Ba2CaRuO6 (Fm-3m)

The starting structure is a calculated one from the Open Quantum Materials Database.

How was it computed?
r2SCAN: meta-GGA DFT (our DFT code), gave the structure
HSE06: hybrid DFT (our DFT code), at the r2SCAN geometry
PBEsol: plane-wave DFT (our DFT code), relaxed for itself

Computing times, on virtual CPUs of a shared AMD EPYC server
Method | k-points | One run
r2SCAN (our DFT code) | 6×6×6 | 47 s on 1 CPU
r2SCAN (VASP) | 6×6×6 | not given
PBEsol (our DFT code) | 6×6×6 | 33 s on 1 CPU
r2SCAN (our DFT code, second run) | 6×6×6 | 24 s on 1 CPU
HSE06 (our DFT code) | 6×6×6 | 80 s on 8 CPUs
PBEsol+DMFT (w2dynamics) | 6×6×6 | not given
One run is the wall time to compute the 10-atom cell from scratch, at fixed geometry with those k-points, plus any analysis of its bands, orbitals and charges, which differs between methods. DMFT's k-points and times are for primitive cells, which can have fewer atoms, and one run covers its bands and all the iterations of its loop.

r2SCAN tends to overstate a metal's moments. HSE06 tends to make a metal's bands too wide and its moments too large, so a GGA is often nearer to measurement. Bulk Ba2CaRuO6 was computed with parallel spins. At its relaxed geometry under PBEsol, the lower of two antiparallel starts ends about 20 meV per magnetic atom lower, so the moment, gap and stability given are not the ground state's. A review of the runs doubts the band gap from HSE06 (our DFT code) and HISS (our DFT code), as the run may have ended in a false, metastable or unconverged electronic or spin state.

Where are the atoms?
data_Ba2CaRuO6
_symmetry_space_group_name_H-M 'Fm-3m'
_symmetry_Int_Tables_number 225
_cell_length_a 8.343
_cell_length_b 8.343
_cell_length_c 8.343
_cell_angle_alpha 90
_cell_angle_beta 90
_cell_angle_gamma 90
loop_
_atom_site_label
_atom_site_fract_x
_atom_site_fract_y
_atom_site_fract_z
O1 0 0 0.2707
Ca1 0 0 0
Ru1 0 0 0.5
Ba1 0.25 0.25 0.25

What does the calculation predict?
Formation energy (eV/atom): r2SCAN gives −2.434, PBEsol gives −2.288
Spin moment per atom (μB): r2SCAN gives 0.20, HSE06 gives 0.20, PBEsol gives 0.19
Volume per atom (Å³): r2SCAN gives 14.52, PBEsol gives 14.20
Bulk modulus (GPa): PBEsol gives 122

It has no band gap in r2SCAN, and the states at the Fermi level are mainly O p and Ru d. It has none in HSE06 either. The hybrid HISS in our DFT code has no result, as its electronic state failed the program's own checks. Dynamical mean-field theory (PBEsol+DMFT in w2dynamics; U = 4.8 eV and J = 0.62 eV on Ru d; a static U of 8 eV on O p) describes the paramagnet at 600 K. Such results depend on U and J, and some true Mott insulators stay metals. The paramagnet is a metal whose quasiparticles are damped, so its mass enhancement is rough. It has a mass enhancement of 2.2 and unscreened d moments of up to 1.4 μB.

What is known of its stability?
At 0 K, PBEsol finds it unstable in this magnetic order.